Mn3WO6 (P-1)

The starting structure is Materials Project mp-19158.

VASP relaxed the atoms and the lattice in PBE+U, with PBE PAW potentials (O, Mn_pv, W_sv), a 520 eV cutoff, Gaussian smearing of 0.05 eV, U = 3.9 eV on Mn d, U = 6.2 eV on W d and 4×4×4 k-points along the computed cell's own vectors. r2SCAN was run once at that geometry, with no U, from the same starting spins. The spins are collinear and spin–orbit coupling is left out, so no moment has an orbital part. An atom's moment is the part within a sphere round it, so the atoms' moments needn't add up to the cell's. In a test, such moments on V to Ni lay typically 0.2 to 0.4 μB from measured ordered moments. In a test, a search of spin orders like the one below ended with antiparallel spins for three in four known antiferromagnets, and with parallel ones for seven in eight ferromagnets.

Computing times, on virtual CPUs of a shared server
Method | k-points | Work | Runs | Total CPU time
PBE+U (VASP) | 4×4×4 | 1 cell of 20 atoms, relaxed | 6 | 1.8 h
r2SCAN (VASP) | 4×4×4 | 1 cell of 20 atoms, fixed geometry | 1 | 38 min
A total includes any relaxation, mostly from another method's geometry, and further runs for band edges, spin states, other properties or references, whose cells and meshes can differ.

The relaxed crystal lies within 0.1 Å of the higher symmetry R-3. In a test of crystals so near a higher symmetry, about one in twenty had stopped over 1 meV per atom short of its minimum. The PBE+U formation energy is against the pure elements, each relaxed by the same method but with no U on Mn or W. It includes the fitted corrections of Wang et al. (2021) that the Materials Project uses: −0.687 eV for each O, −1.668 eV for each Mn and −4.438 eV for each W. In a test on known compounds, such values lay typically 0.05 eV per atom from measured enthalpies, and over 0.18 in one case of ten. It doesn't show whether the crystal is stable against other compounds.

Net spin moment of the 20-atom cell: PBE+U gives 0.00 μB, r2SCAN gives 0.00 μB
Formation energy: PBE+U gives −2.144 eV/atom
Volume: PBE+U gives 12.52 Å³ per atom

In PBE+U the state given has antiparallel spins that cancel, and a gap at the computed k-points. Its spins started with sizes of 5 μB on Mn. The crystal was first relaxed from a start with parallel spins, and two other patterns of signs were then tried at that geometry. The lower lay 11 meV per atom of Mn below the first state, so it was relaxed in its turn and is the one given. The first had parallel spins, with a net moment of 30.00 μB for this cell. An order that wasn't tried may lie lower. The relaxation kept the symmetry of the atoms and their starting spins. Any distortions of under 0.02 Å were then averaged out. The crystal started in the space group R3 and ended in P-1. That change may belong to this one state at 0 K, and need not be seen in a sample.

The crystal is triclinic (P-1). Its 20-atom cell in JSON:
{"lattice_angstrom": [[4.5028, 2.5959, 3.5531], [-4.514, 2.6075, 3.5587], [0.0045, -5.2051, 3.5571]], "species": ["O", "O", "O", "O", "O", "O", "O", "O", "O", "O", "O", "O", "Mn", "Mn", "Mn", "Mn", "Mn", "Mn", "W", "W"], "fractional": [[0.9332, 0.2944, 0.0717], [0.0738, 0.9358, 0.294], [0.2946, 0.0731, 0.9324], [0.0671, 0.7059, 0.9286], [0.9266, 0.0646, 0.7064], [0.7057, 0.9272, 0.0679], [0.2069, 0.4106, 0.5521], [0.5514, 0.2074, 0.4105], [0.5904, 0.4497, 0.7932], [0.449, 0.793, 0.5898], [0.7934, 0.5898, 0.4483], [0.41, 0.5506, 0.2071], [0.0609, 0.5571, 0.2496], [0.2505, 0.0614, 0.5588], [0.9394, 0.4433, 0.7507], [0.4424, 0.7501, 0.9393], [0.7498, 0.9389, 0.4415], [0.558, 0.2502, 0.061], [0.0002, 0.0002, 0.0002], [0.5002, 0.5002, 0.5002]]}

Spin moments in μB, in the same order of atoms:
PBE+U: −0.02 0.01 0.02 0.02 −0.01 −0.02 0.03 0.00 0.00 0.00 −0.03 0.00 4.61 4.61 −4.61 4.61 −4.61 −4.61 0.00 0.00
r2SCAN: −0.03 0.01 0.03 0.03 −0.01 −0.03 0.04 −0.01 0.00 0.01 −0.04 0.00 4.50 4.51 −4.50 4.50 −4.51 −4.50 0.00 0.00